Crystal record: NbPtNi2Al4 (R3m)

This crystal was built from TiPtNi2Al4 (R3m; itself made from NiAl by substitution) by replacing Ti by Nb.

How was it computed?
We optimised the atoms and lattice with plane-wave r2SCAN, keeping the symmetry. For comparison we relaxed it with the hybrid HSE06 and the machine-learned potential SevenNet-0.

Computing times, on virtual CPUs of a shared AMD EPYC server
Method | k-points | One run
r2SCAN | 10×10×10 | 1.7 min on 1 CPU
r2SCAN (second run) | 10×10×10 | 81 s on 1 CPU
HSE06 | 8×8×8 | 50 s on 8 CPUs
SevenNet-0 | n/a | under 1 s on 1 CPU
One run is the wall time to compute the 8-atom cell from scratch, at fixed geometry with those k-points, plus any analysis of its bands, orbitals and charges, which differs between methods.

A machine-learned potential finds that this structure, once disturbed, distorts and gains at least 32 meV per atom. The properties listed below are for a state with no moment on Ni. HSE06 tends to make a metal's bands too wide and its moments too large, so a GGA is often nearer to measurement. The density of states is a broadened average over interpolated bands, and can be 20% or more from the value at the Fermi level itself.

Where are the atoms?
The crystal is trigonal (R3m). Its primitive cell in fractional coordinates:
a, b, c = 4.128, 4.128, 7.862 Å; α, β, γ = 90°, 105.22°, 120°
Al 0.2907 0.6454 0.9361
Al 0.7248 0.8624 0.5872
Al 0.231 0.1155 0.3465
Al 0.7541 0.377 0.1311
Nb 0.5043 0.2522 0.7565
Ni 0.0039 0.002 0.0059
Ni 0.5051 0.7526 0.2577
Pt 0.986 0.493 0.4789

What does the calculation predict?
Formation energy (eV/atom): r2SCAN gives −0.597, HSE06 gives −0.651, SevenNet-0 gives −0.652
Volume per atom (Å³): r2SCAN gives 13.82, HSE06 gives 13.78, SevenNet-0 gives 13.91
Bulk modulus (GPa): SevenNet-0 gives 174
Density of states at E_F (states/eV per atom): r2SCAN gives 0.42, HSE06 gives 0.29

It has no band gap in r2SCAN, and the states at the Fermi level are mainly Nb d, Ni d and Al p. It has none in HSE06 either.

What is known of its stability?
At 0 K, SevenNet-0 finds it unstable, with imaginary vibration in a supercell of 32 atoms (down to 59i cm⁻¹).